Relaxed structures from a DFT study of Ce on Al's site in Al2O3 (R-3c)

They can include metastable forms, forms that only their symmetry keeps from distorting, and reference structures, such as a clean host or a free molecule. Many lattices were held, and may come from another functional.

A supercell with the defect (31 Al, 1 Ce and 48 O atoms, charge +1), relaxed in r2SCAN:
80
Lattice="-4.7539 -8.2341 0 -9.5079 0 0 -4.7539 -2.7447 -8.6536" pbc="T T T"
Al -9.527 -8.125 -8.457
Al -11.783 -4.156 -8.457
Al -7.219 -4.187 -8.457
Al -14.264 -8.234 -8.409
O -8.431 -9.278 -7.582
O -11.149 -8.386 -7.553
O -8.758 -6.701 -7.589
O -10.937 -5.534 -7.589
O -6.18 -5.46 -7.553
O -13.329 -4.53 -7.582
O -8.835 -4.23 -7.588
O -6.769 -2.659 -7.583
O -11.201 -2.619 -7.553
O -13.417 -9.577 -7.547
O -15.851 -8.295 -7.547
O -13.525 -6.828 -7.546
Ce -4.756 -2.746 -7.154
Al -11.87 -6.875 -6.721
Al -7.13 -6.841 -6.721
Al -9.53 -2.752 -6.721
Al -11.988 -9.574 -6.198
Al -16.563 -9.536 -6.198
Al -14.242 -5.593 -6.198
Al -9.51 -5.489 -6.248
O -14.968 -9.713 -5.369
O -10.32 -9.69 -5.362
O -12.632 -8.106 -5.369
O -7.854 -8.101 -5.381
O -15.192 -6.886 -5.368
O -10.427 -6.867 -5.41
O -12.599 -5.62 -5.38
O -7.858 -5.597 -5.41
O -5.469 -4.092 -5.363
O -10.245 -4.007 -5.41
O -8.077 -2.75 -5.38
O -12.741 -2.69 -5.362
Al -9.519 -8.226 -4.564
Al -11.876 -4.115 -4.564
Al -7.136 -4.129 -4.564
Al -14.264 -8.234 -4.525
Al -11.886 -6.853 -4.069
Al -7.141 -6.865 -4.069
Al -9.503 -2.749 -4.069
Al -4.756 -2.745 -4.127
O -3.821 -4.098 -3.264
O -6.395 -2.877 -3.263
O -4.051 -1.257 -3.264
O -10.993 -8.222 -3.209
O -6.208 -8.234 -3.209
O -13.538 -6.975 -3.208
O -8.795 -6.97 -3.247
O -11.15 -5.366 -3.247
O -6.401 -5.406 -3.209
O -8.585 -4.13 -3.247
O -11.135 -2.836 -3.208
O -8.783 -1.256 -3.209
Al -9.51 -5.489 -2.409
Al -4.727 -5.467 -2.43
Al -7.128 -1.408 -2.43
Al -2.413 -1.358 -2.43
Al -14.264 -8.234 -1.912
Al -9.529 -8.227 -1.946
Al -11.871 -4.104 -1.945
Al -7.13 -4.137 -1.946
O -7.889 -8.359 -1.125
O -10.235 -6.747 -1.085
O -12.804 -5.459 -1.125
O -8.06 -5.489 -1.084
O -10.235 -4.235 -1.085
O -5.481 -4.228 -1.098
O -7.837 -2.653 -1.126
O -3.111 -2.632 -1.098
O -5.676 -1.376 -1.098
O -12.662 -8.33 -0.963
O -5.476 -6.802 -0.962
O -10.391 -1.34 -0.961
Al -7.214 -6.864 -0.252
Al -11.849 -6.791 -0.251
Al -9.467 -2.814 -0.251
Al -4.756 -2.745 -0.248

A supercell with the defect (63 Al, 1 Ce and 96 O atoms, charge +1), relaxed in r2SCAN:
160
Lattice="9.5079 -5.4894 -4.3268 0 10.9788 -4.3268 9.5079 5.4894 4.3268" pbc="T T T"
Ce 9.508 5.489 -7.145
Al 9.525 2.642 -6.207
Al 7.034 6.898 -6.207
Al 11.965 6.928 -6.207
O 8.571 1.343 -5.398
O 11.174 2.618 -5.396
O 8.792 4.146 -5.365
O 6.188 5.482 -5.396
O 11.03 5.541 -5.365
O 8.702 6.781 -5.365
O 13.567 6.751 -5.398
O 6.386 8.373 -5.398
O 11.161 8.368 -5.396
Al 9.522 0.024 -4.556
Al 7.123 4.102 -4.551
Al 11.902 4.118 -4.551
Al 4.767 8.21 -4.556
Al 9.499 8.248 -4.551
Al 14.235 8.235 -4.556
Al 9.489 -2.627 -4.132
Al 7.123 1.366 -4.077
Al 11.893 1.377 -4.086
Al 4.754 5.48 -4.086
Al 9.508 5.489 -4.105
Al 14.272 5.486 -4.077
Al 16.547 9.532 -4.132
Al 2.488 9.564 -4.132
Al 7.129 9.617 -4.077
Al 11.877 9.611 -4.086
O 10.594 -3.791 -3.263
O 10.24 -1.208 -3.253
O 12.81 0.009 -3.25
O 3.11 5.37 -3.25
O 3.342 8.205 -3.253
O 0.928 9.189 -3.263
O 14.942 9.472 -3.253
O 12.603 11.09 -3.25
O 17.002 11.07 -3.263
O 7.864 -2.885 -3.232
O 5.481 -1.251 -3.246
O 8.05 -0.003 -3.243
O 5.476 1.262 -3.246
O 10.235 1.283 -3.249
O 7.852 2.843 -3.23
O 12.616 2.861 -3.244
O 5.677 4.112 -3.244
O 10.435 4.127 -3.248
O 15.186 4.111 -3.246
O 7.864 5.368 -3.248
O 12.628 5.378 -3.23
O 17.358 5.372 -3.246
O 5.501 6.963 -3.249
O 10.224 6.974 -3.248
O 14.994 6.973 -3.243
O 8.045 8.247 -3.23
O 12.788 8.222 -3.249
O 17.583 8.253 -3.232
O 5.48 9.499 -3.243
O 10.231 9.495 -3.244
O 3.077 11.101 -3.232
O 7.863 11.095 -3.246
O 5.684 12.347 -3.246
Al 7.132 -1.363 -2.397
Al 11.89 -1.352 -2.408
Al 4.756 2.749 -2.41
Al 14.257 2.744 -2.41
Al 9.509 2.757 -2.404
Al 2.392 6.847 -2.408
Al 7.141 6.854 -2.404
Al 11.873 6.857 -2.404
Al 16.63 6.858 -2.397
Al 4.762 10.973 -2.397
Al 9.511 10.975 -2.41
Al 14.241 10.974 -2.408
Al 4.763 0.003 -1.932
Al 9.506 0.015 -1.918
Al 14.243 0.006 -1.942
Al 2.392 4.13 -1.942
Al 7.136 4.116 -1.92
Al 11.884 4.122 -1.92
Al 16.632 4.123 -1.932
Al 4.768 8.228 -1.918
Al 9.504 8.23 -1.92
Al 14.25 8.225 -1.918
Al 7.129 12.342 -1.932
Al 11.889 12.332 -1.942
O 3.844 -1.376 -1.089
O 8.585 -1.367 -1.083
O 13.338 -1.365 -1.08
O 6.404 -0.106 -1.082
O 11.155 -0.101 -1.087
O 15.886 -0.121 -1.121
O 4.044 1.486 -1.087
O 8.78 1.491 -1.076
O 13.527 1.491 -1.094
O 6.221 2.745 -1.076
O 1.46 2.771 -1.121
O 10.96 2.755 -1.08
O 15.706 2.759 -1.087
O 4.036 4.008 -1.094
O 8.781 4.009 -1.072
O 13.528 4.015 -1.076
O 18.286 4.017 -1.089
O 1.657 5.6 -1.08
O 6.414 5.599 -1.08
O 11.153 5.6 -1.072
O 15.905 5.599 -1.082
O 3.843 6.859 -1.087
O 8.59 6.859 -1.072
O 13.335 6.858 -1.076
O 6.409 8.12 -1.076
O 11.15 8.114 -1.08
O 15.907 8.118 -1.083
O 4.031 9.717 -1.083
O 8.775 9.708 -1.077
O 13.526 9.711 -1.087
O 6.214 10.975 -1.082
O 10.961 10.969 -1.094
O 8.773 12.223 -1.086
O 13.529 12.233 -1.08
O 6.394 13.828 -1.089
O 11.177 13.818 -1.121
O 1.606 -0.093 -0.975
O 18.294 1.438 -0.975
O 8.624 15.124 -0.975
Al 2.432 1.446 -0.255
Al 11.879 1.376 -0.252
Al 16.547 1.383 -0.255
Al 4.76 5.493 -0.252
Al 11.885 9.6 -0.252
Al 9.544 13.639 -0.255
Al 7.137 1.37 -0.243
Al 9.508 5.489 -0.244
Al 14.261 5.496 -0.243
Al 7.125 9.603 -0.243
Al 9.508 2.744 0.241
Al 4.798 2.761 0.234
Al 14.226 2.775 0.234
Al 7.131 6.862 0.241
Al 11.885 6.862 0.241
Al 9.5 10.933 0.234
O 10.423 1.369 1.075
O 15.102 1.43 1.099
O 7.867 2.649 1.104
O 12.596 2.635 1.064
O 3.196 2.674 1.099
O 5.492 4.242 1.064
O 10.229 4.233 1.104
O 8.059 5.493 1.104
O 12.789 5.489 1.104
O 10.236 6.742 1.104
O 5.482 6.757 1.075
O 7.868 8.331 1.104
O 12.619 8.342 1.075
O 10.436 9.591 1.064
O 10.226 12.364 1.099
Al 7.113 4.131 1.903
Al 11.882 4.094 1.903
Al 9.529 8.243 1.903
Al 9.508 5.489 2.394

A supercell with the defect (31 Al, 1 Ce and 48 O atoms, charge +1), relaxed in HSE06:
80
Lattice="-4.7509 -8.2288 0 -9.5018 0 0 -4.7509 -2.7429 -8.6486" pbc="T T T"
Al -9.52 -8.119 -8.456
Al -11.773 -4.153 -8.456
Al -7.212 -4.184 -8.456
Al -14.253 -8.229 -8.406
O -8.431 -9.281 -7.581
O -11.141 -8.379 -7.553
O -8.751 -6.697 -7.589
O -10.928 -5.53 -7.589
O -6.175 -5.458 -7.552
O -13.323 -4.517 -7.581
O -8.826 -4.228 -7.588
O -6.751 -2.658 -7.581
O -11.19 -2.617 -7.553
O -13.404 -9.572 -7.547
O -15.841 -8.292 -7.547
O -13.515 -6.821 -7.546
Ce -4.751 -2.744 -7.15
Al -11.861 -6.869 -6.723
Al -7.124 -6.837 -6.723
Al -9.521 -2.75 -6.723
Al -11.979 -9.567 -6.197
Al -16.549 -9.529 -6.197
Al -14.231 -5.591 -6.197
Al -9.502 -5.486 -6.248
O -14.955 -9.707 -5.369
O -10.307 -9.686 -5.37
O -12.623 -8.1 -5.369
O -7.847 -8.096 -5.382
O -15.181 -6.882 -5.369
O -10.419 -6.862 -5.411
O -12.589 -5.616 -5.381
O -7.85 -5.593 -5.411
O -5.463 -4.084 -5.371
O -10.236 -4.004 -5.412
O -12.736 -2.69 -5.37
O -8.07 -2.748 -5.381
Al -9.511 -8.222 -4.568
Al -11.867 -4.11 -4.568
Al -7.128 -4.126 -4.568
Al -14.253 -8.229 -4.526
Al -7.135 -6.861 -4.07
Al -11.876 -6.848 -4.07
Al -9.495 -2.748 -4.07
Al -4.751 -2.743 -4.128
O -3.817 -4.095 -3.267
O -6.389 -2.875 -3.267
O -4.047 -1.256 -3.268
O -10.984 -8.218 -3.212
O -6.202 -8.229 -3.21
O -13.527 -6.97 -3.21
O -8.788 -6.965 -3.249
O -11.141 -5.361 -3.25
O -6.394 -5.402 -3.212
O -8.576 -4.127 -3.25
O -11.127 -2.833 -3.211
O -8.776 -1.255 -3.211
Al -9.502 -5.486 -2.413
Al -4.721 -5.463 -2.434
Al -7.121 -1.408 -2.434
Al -2.41 -1.357 -2.434
Al -14.253 -8.229 -1.913
Al -9.521 -8.221 -1.948
Al -11.861 -4.101 -1.948
Al -7.124 -4.135 -1.948
O -7.882 -8.354 -1.127
O -10.227 -6.742 -1.088
O -12.795 -5.455 -1.128
O -8.052 -5.486 -1.088
O -10.226 -4.232 -1.088
O -5.474 -4.225 -1.102
O -7.829 -2.651 -1.129
O -3.106 -2.63 -1.102
O -5.671 -1.375 -1.102
O -12.652 -8.324 -0.964
O -5.47 -6.798 -0.963
O -10.381 -1.339 -0.962
Al -7.207 -6.86 -0.256
Al -11.84 -6.787 -0.256
Al -9.459 -2.812 -0.255
Al -4.751 -2.743 -0.253

A supercell with the defect (31 Al, 1 Ce and 48 O atoms, charge +1), relaxed in PBEsol:
80
Lattice="-4.7727 -8.2666 0 -9.5455 0 0 -4.7727 -2.7555 -8.6721" pbc="T T T"
Al -9.565 -8.159 -8.475
Al -11.829 -4.17 -8.476
Al -7.242 -4.203 -8.475
Al -14.319 -8.267 -8.43
O -13.463 -9.615 -7.568
O -8.465 -9.319 -7.598
O -11.193 -8.42 -7.574
O -15.914 -8.332 -7.568
O -13.579 -6.851 -7.567
O -8.792 -6.726 -7.609
O -10.977 -5.555 -7.61
O -6.2 -5.483 -7.574
O -13.382 -4.543 -7.598
O -8.867 -4.248 -7.609
O -6.789 -2.669 -7.598
O -11.243 -2.626 -7.574
Ce -4.773 -2.756 -7.162
Al -11.917 -6.901 -6.743
Al -7.156 -6.87 -6.743
Al -9.564 -2.762 -6.743
Al -9.545 -5.511 -6.264
Al -16.628 -9.575 -6.214
Al -12.031 -9.612 -6.214
Al -14.297 -5.613 -6.214
O -15.023 -9.754 -5.385
O -10.355 -9.732 -5.382
O -12.679 -8.135 -5.385
O -7.883 -8.132 -5.397
O -15.253 -6.913 -5.385
O -10.469 -6.894 -5.426
O -12.646 -5.643 -5.397
O -7.885 -5.621 -5.426
O -5.487 -4.103 -5.382
O -10.283 -4.021 -5.427
O -8.108 -2.761 -5.396
O -12.795 -2.701 -5.382
Al -9.554 -8.259 -4.581
Al -11.921 -4.131 -4.582
Al -7.162 -4.145 -4.581
Al -14.318 -8.267 -4.542
Al -11.931 -6.88 -4.079
Al -7.167 -6.892 -4.079
Al -9.538 -2.76 -4.079
Al -4.773 -2.755 -4.137
O -8.828 -6.999 -3.258
O -11.193 -5.385 -3.259
O -8.614 -4.146 -3.259
O -3.833 -4.114 -3.276
O -6.419 -2.889 -3.276
O -4.065 -1.261 -3.276
O -11.031 -8.254 -3.221
O -6.229 -8.266 -3.22
O -13.589 -7.004 -3.22
O -6.426 -5.424 -3.221
O -11.178 -2.848 -3.22
O -8.818 -1.259 -3.22
Al -9.545 -5.511 -2.422
Al -4.745 -5.49 -2.442
Al -7.155 -1.411 -2.442
Al -2.418 -1.364 -2.442
Al -9.563 -8.259 -1.951
Al -7.157 -4.152 -1.951
Al -11.917 -4.121 -1.95
Al -14.318 -8.266 -1.915
O -7.915 -8.394 -1.13
O -10.272 -6.772 -1.092
O -12.856 -5.482 -1.13
O -8.091 -5.51 -1.091
O -10.273 -4.254 -1.091
O -5.5 -4.246 -1.106
O -7.865 -2.66 -1.131
O -3.12 -2.642 -1.106
O -5.698 -1.381 -1.106
O -12.708 -8.365 -0.969
O -5.494 -6.827 -0.968
O -10.432 -1.345 -0.968
Al -7.238 -6.891 -0.258
Al -11.895 -6.82 -0.258
Al -9.504 -2.823 -0.258
Al -4.773 -2.756 -0.257
